Relaxed structures: MgCd3

Films of MgCd3 with (0001) faces were cut to different thicknesses. Each has the bulk's composition, and bare surfaces. The in-plane lattice was held at the bulk's, and all atoms relaxed.

MgCd3 (P63/mmc), relaxed in PBE (VASP):
{"group": "P6_3/mmc", "cell": {"a": 6.314, "c": 5.059}, "sites": [["Cd", "6h", 0.1672, 0.3344, 0.75], ["Mg", "2c", "1/3", "2/3", 0.25]]}

The (0001) surface of MgCd3 (P63/mmc), 5.1 Å film, relaxed in PBE (VASP):
8
Lattice="6.3138 0 0 -3.1569 5.4679 0 0 0 15.5293" pbc="T T F"
Cd 1.572 0.908 6.443
Cd 4.741 0.908 6.443
Cd 3.157 3.652 6.443
Mg 0 3.645 6.555
Mg 3.157 1.823 8.974
Cd 0 1.816 9.087
Cd -1.584 4.56 9.087
Cd 1.584 4.56 9.087

The (0001) surface of MgCd3 (P63/mmc), 7.6 Å film, relaxed in PBE (VASP):
12
Lattice="6.3138 0 0 -3.1569 5.4679 0 0 0 18.0586" pbc="T T F"
Cd 1.571 0.907 6.37
Cd 4.743 0.907 6.37
Cd 3.157 3.654 6.37
Mg 0 3.645 6.454
Cd 0 1.815 9.029
Mg 3.157 1.823 9.029
Cd -1.585 4.561 9.029
Cd 1.585 4.561 9.029
Mg 0 3.645 11.605
Cd 1.571 0.907 11.688
Cd 4.743 0.907 11.688
Cd 3.157 3.654 11.688

The (0001) surface of MgCd3 (P63/mmc), 10.1 Å film, relaxed in PBE (VASP):
16
Lattice="6.3138 0 0 -3.1569 5.4679 0 0 0 20.5879" pbc="T T F"
Cd 1.567 0.905 6.297
Cd 4.747 0.905 6.297
Cd 3.157 3.659 6.297
Mg 0 3.645 6.399
Mg 3.157 1.823 8.936
Cd 0 1.819 8.978
Cd -1.582 4.558 8.978
Cd 1.582 4.558 8.978
Cd 1.575 0.909 11.61
Cd 4.739 0.909 11.61
Cd 3.157 3.649 11.61
Mg 0 3.645 11.652
Mg 3.157 1.823 14.188
Cd 0 1.809 14.291
Cd -1.59 4.563 14.291
Cd 1.59 4.563 14.291

The (0001) surface of MgCd3 (P63/mmc), 12.6 Å film, relaxed in PBE (VASP):
20
Lattice="6.3138 0 0 -3.1569 5.4679 0 0 0 23.1171" pbc="T T F"
Cd 1.57 0.906 6.266
Cd 4.744 0.906 6.266
Cd 3.157 3.655 6.266
Mg 0 3.645 6.368
Mg 3.157 1.823 8.898
Cd 0 1.823 8.954
Cd -1.578 4.556 8.954
Cd 1.578 4.556 8.954
Cd 1.589 0.917 11.559
Cd 4.725 0.917 11.559
Mg 0 3.645 11.559
Cd 3.157 3.633 11.559
Cd 0 1.823 14.163
Mg 3.157 1.823 14.219
Cd -1.578 4.556 14.163
Cd 1.578 4.556 14.163
Mg 0 3.645 16.749
Cd 1.57 0.906 16.852
Cd 4.744 0.906 16.852
Cd 3.157 3.655 16.852
